Relaxed structures: VWGe4

Biaxial strain was applied to VWGe4 in the (100) plane. Positive strain is tensile. Indices refer to the conventional cell of the ordered crystal (C2/m). On the tetragonal axes of the simpler crystal in which V and W aren't told apart, (100) is of the type {001}. The atoms and the rest of the lattice relaxed, so that the only stress is the imposed one.

VWGe4 (C2/m), relaxed in vdW-DF2 (SIESTA):
{"group": "C2/m", "cell": {"a": 9.279, "b": 3.428, "c": 6.84, "beta": 111.56}, "sites": [["Ge", "4i", 0.1568, 0.5, 0.3329], ["Ge", "4i", 0.1589, 0.5, 0.8248], ["V", "2c", 0, 0, 0.5], ["W", "2a", 0, 0, 0]]}

VWGe4 (C2/m), -0.8% biaxial strain in the (100) plane, relaxed in r2SCAN (VASP):
{"group": "C2/m", "cell": {"a": 8.834, "b": 3.269, "c": 6.522, "beta": 111.65}, "sites": [["Ge", "4i", 0.1611, 0.5, 0.3359], ["Ge", "4i", 0.1618, 0.5, 0.8258], ["V", "2c", 0, 0, 0.5], ["W", "2a", 0, 0, 0]]}

VWGe4 (C2/m), -0.8% biaxial strain in the (100) plane, relaxed in PBEsol (GPAW):
{"group": "C2/m", "cell": {"a": 8.832, "b": 3.253, "c": 6.492, "beta": 111.54}, "sites": [["Ge", "4i", 0.1611, 0.5, 0.336], ["Ge", "4i", 0.1622, 0.5, 0.8259], ["V", "2c", 0, 0, 0.5], ["W", "2a", 0, 0, 0]]}

VWGe4 (C2/m), -0.8% biaxial strain in the (100) plane, relaxed in vdW-DF2 (SIESTA):
{"group": "C2/m", "cell": {"a": 9.3, "b": 3.401, "c": 6.787, "beta": 111.37}, "sites": [["Ge", "4i", 0.1564, 0.5, 0.3333], ["Ge", "4i", 0.1591, 0.5, 0.8247], ["V", "2c", 0, 0, 0.5], ["W", "2a", 0, 0, 0]]}

VWGe4 (C2/m), -1.6% biaxial strain in the (100) plane, relaxed in r2SCAN (VASP):
{"group": "C2/m", "cell": {"a": 8.856, "b": 3.242, "c": 6.469, "beta": 111.4}, "sites": [["Ge", "4i", 0.1607, 0.5, 0.3361], ["Ge", "4i", 0.1619, 0.5, 0.8254], ["V", "2c", 0, 0, 0.5], ["W", "2a", 0, 0, 0]]}

VWGe4 (C2/m), -1.6% biaxial strain in the (100) plane, relaxed in PBEsol (GPAW):
{"group": "C2/m", "cell": {"a": 8.857, "b": 3.227, "c": 6.44, "beta": 111.29}, "sites": [["Ge", "4i", 0.1606, 0.5, 0.3363], ["Ge", "4i", 0.1623, 0.5, 0.8255], ["V", "2c", 0, 0, 0.5], ["W", "2a", 0, 0, 0]]}

VWGe4 (C2/m), -1.6% biaxial strain in the (100) plane, relaxed in vdW-DF2 (SIESTA):
{"group": "C2/m", "cell": {"a": 9.331, "b": 3.373, "c": 6.732, "beta": 111.13}, "sites": [["Ge", "4i", 0.1559, 0.5, 0.3335], ["Ge", "4i", 0.1593, 0.5, 0.8248], ["V", "2c", 0, 0, 0.5], ["W", "2a", 0, 0, 0]]}

VWGe4 (C2/m), -2.4% biaxial strain in the (100) plane, relaxed in r2SCAN (VASP):
{"group": "C2/m", "cell": {"a": 8.881, "b": 3.216, "c": 6.417, "beta": 111.16}, "sites": [["Ge", "4i", 0.1603, 0.5, 0.3363], ["Ge", "4i", 0.162, 0.5, 0.8251], ["V", "2c", 0, 0, 0.5], ["W", "2a", 0, 0, 0]]}

VWGe4 (C2/m), -2.4% biaxial strain in the (100) plane, relaxed in PBEsol (GPAW):
{"group": "C2/m", "cell": {"a": 8.885, "b": 3.201, "c": 6.387, "beta": 111.04}, "sites": [["Ge", "4i", 0.1602, 0.5, 0.3365], ["Ge", "4i", 0.1624, 0.5, 0.8252], ["V", "2c", 0, 0, 0.5], ["W", "2a", 0, 0, 0]]}

VWGe4 (C2/m), -2.4% biaxial strain in the (100) plane, relaxed in vdW-DF2 (SIESTA):
{"group": "C2/m", "cell": {"a": 9.358, "b": 3.346, "c": 6.677, "beta": 110.89}, "sites": [["Ge", "4i", 0.1556, 0.5, 0.3341], ["Ge", "4i", 0.1591, 0.5, 0.8247], ["V", "2c", 0, 0, 0.5], ["W", "2a", 0, 0, 0]]}

VWGe4 (C2/m), -2.4% biaxial strain in the (100) plane, other dimensions held, relaxed in r2SCAN (VASP):
{"group": "C2/m", "cell": {"a": 8.785, "b": 3.216, "c": 6.417, "beta": 111.41}, "sites": [["Ge", "4i", 0.1612, 0.5, 0.3367], ["Ge", "4i", 0.1623, 0.5, 0.8252], ["V", "2c", 0, 0, 0.5], ["W", "2a", 0, 0, 0]]}

VWGe4 (C2/m), -2.4% biaxial strain in the (100) plane, other dimensions held, relaxed in PBEsol (GPAW):
{"group": "C2/m", "cell": {"a": 8.782, "b": 3.201, "c": 6.387, "beta": 111.31}, "sites": [["Ge", "4i", 0.1611, 0.5, 0.3369], ["Ge", "4i", 0.1628, 0.5, 0.8254], ["V", "2c", 0, 0, 0.5], ["W", "2a", 0, 0, 0]]}

VWGe4 (C2/m), -2.4% biaxial strain in the (100) plane, other dimensions held, relaxed in vdW-DF2 (SIESTA):
{"group": "C2/m", "cell": {"a": 9.252, "b": 3.346, "c": 6.677, "beta": 111.08}, "sites": [["Ge", "4i", 0.1571, 0.5, 0.3344], ["Ge", "4i", 0.1597, 0.5, 0.8245], ["V", "2c", 0, 0, 0.5], ["W", "2a", 0, 0, 0]]}
